Tetragonal MoAuAl from first principles

MoAuAl was built from NbAuAl (I4mm) by replacing Nb by Mo.

Our DFT code relaxed the cell in r2SCAN, with our DFT code's soft PAW datasets, plane waves to 500 eV, Gaussian smearing of 0.1 eV. A copy was also relaxed with PBEsol (our DFT code).

Computing times, on virtual CPUs of a shared AMD EPYC server
Method | k-points | One run
r2SCAN (our DFT code) | 12×12×12 | 44 s on 1 CPU
PBEsol (our DFT code) | 12×12×12 | 22 s on 1 CPU
r2SCAN-L (VASP) | 12×12×12 | not given
rSCAN (GPAW) | 12×12×12 | not given
HSE06 (our DFT code) | 10×10×10 | 49 s on 4 CPUs
HSE12s (our DFT code) | 10×10×10 | 45 s on 4 CPUs
PBEsol+DMFT (w2dynamics) | 20×20×20 | not given
One run is the wall time to compute the 3-atom cell from scratch, at fixed geometry with those k-points, plus any analysis of its bands, orbitals and charges, which differs between methods. DMFT's k-points and times are for primitive cells, which can have fewer atoms, and one run covers its bands and all the iterations of its loop.

The plasma energy is the unscreened one, from the bands' slopes on the Fermi surface, which was sampled on a fine grid of its own, and not on the k-mesh. It is not the plasmon's energy, which is shifted by transitions between bands. Among metals that have been measured, Drude fits to optical data mostly come within 10% of such values for simple and noble metals. They are up to about 40% lower for transition metals and their compounds, and lower still for strongly correlated ones. The mean over directions is a root mean square, and can be far from the value in any one direction: here the values in the basal plane and along c differ by a factor of up to 1.7. Spin-orbit coupling can matter with Au: in tests on metals with 5d elements, it lowered the plasma energy by 5% typically and 17% at most. The product ρλ of resistivity and mean free path follows from the Fermi surface alone, which was sampled on a fine grid of its own, and not on the k-mesh. It assumes one mean free path λ for all electrons, and gives neither ρ nor λ by itself. The smaller it is, the less resistivity a thin film's or wire's surfaces add. As a guide to real films it is rough: among metals that have been measured, fits to resistivity against thickness match it for some, and are larger for most, at times tenfold. The mean over directions is a harmonic one, and can be far from the value in any one direction: here the values in the basal plane and along c differ by a factor of up to 2.7. Spin-orbit coupling can matter with Au: in tests on W and Pt, it raised ρλ by 10 to 25%.

Property | Method and value
Formation energy (eV/atom) | r2SCAN gives −0.076, PBEsol gives −0.090
Volume per atom (Å³) | r2SCAN gives 15.71, PBEsol gives 15.48
Drude plasma energy (mean over directions), in eV | r2SCAN gives 4.30, PBEsol gives 4.36
Resistivity times mean free path, ρλ (mean over directions), in 10⁻¹⁶ Ω m² | r2SCAN gives 13.7, PBEsol gives 12.6

It has no band gap in r2SCAN, and the states at the Fermi level are mainly Mo d. It has none in HSE06 or HSE12s either. Dynamical mean-field theory (PBEsol+DMFT in w2dynamics; U = 3.2 eV and J = 0.53 eV on Mo d) describes the paramagnet at 600 K. Such results depend on U and J. The paramagnet is a Fermi liquid. It has a mass enhancement of 1.1 and no large unscreened d moment.

At 0 K, PBEsol finds an imaginary vibration in a supercell of 375 atoms, which may only come from too few k-points, though PBEsol in the program VASP finds no imaginary vibration at the zone centre.

{"space_group": "I4mm (No. 107)", "abc_angstrom": [2.765, 2.765, 12.328], "angles": [90, 90, 90], "sites": [["Al", "2a", 0, 0, 0.3413], ["Mo", "2a", 0, 0, 0.9996], ["Au", "2a", 0, 0, 0.6772]]}